Computed properties of PbGe2SiSe5 (Cm)

The starting structure is that of Ge2Sb2Te5 (Cm), with Te replaced by Se and Sb replaced by equal parts of Pb and Si in one ordered arrangement.

Structure relaxed by PBE in the program VASP. Also run on that structure: the hybrid PBE0@PBE (GPAW) and GLLB-SC (GPAW). Relaxed separately: the machine-learned potential MACE-MPA-0.

Computing times, on virtual CPUs of a shared server
Method | k-points | One run
PBE (VASP) | 5×5×4 | not given
GLLB-SC (GPAW) | 5×5×4 | 3.5 min on 2 CPUs
PBE0@PBE (GPAW) | 3×3×2 | 2.4 min on 2 CPUs
MACE-MPA-0 | n/a | under 1 s on 1 CPU
One run is the wall time to compute the 9-atom cell from scratch, at fixed geometry with those k-points, plus any analysis of its bands, orbitals and charges, which differs between methods.

A machine-learned potential finds that this structure, once disturbed, distorts and gains at least 78 meV per atom. The PBE0@PBE k-mesh misses a band edge, which was reached by a step of 0.43 eV along the PBE bands. Spin-orbit coupling is left out of the properties listed below, though the crystal holds Pb.

The crystal is monoclinic (Cm). Its primitive cell in POSCAR format:
PbGe2SiSe5
1.0
6.3248 -2.8893 -0.0148
6.3248 2.8893 -0.0148
-6.3315 0 6.4791
Si Ge Se Pb
1 2 5 1
Direct
0.1054 0.1054 0.4066
0.4943 0.4943 0.0112
0.2857 0.2857 0.2011
0.3583 0.3583 0.5444
0.2056 0.2056 0.7464
0.0106 0.0106 0.0619
0.8466 0.8466 0.2431
0.5816 0.5816 0.3641
0.9121 0.9121 0.6212

Si has 6 Se at 2.37 to 2.90 Å; Pb has 6 Se at 2.91 to 3.24 Å.

Property | Method and value
Band gap (eV) | PBE gives 0.09, PBE0@PBE gives 1.08, GLLB-SC gives 0.47
Formation energy (eV/atom) | PBE gives −0.203, MACE-MPA-0 gives −0.216
Volume per atom (Å³) | PBE gives 26.25, MACE-MPA-0 gives 25.82
Harmonic-mean electron mass (m_e) | GLLB-SC gives 0.456

At 0 K, MACE-MPA-0 finds it unstable, with imaginary vibration at the zone centre (down to 264i cm⁻¹).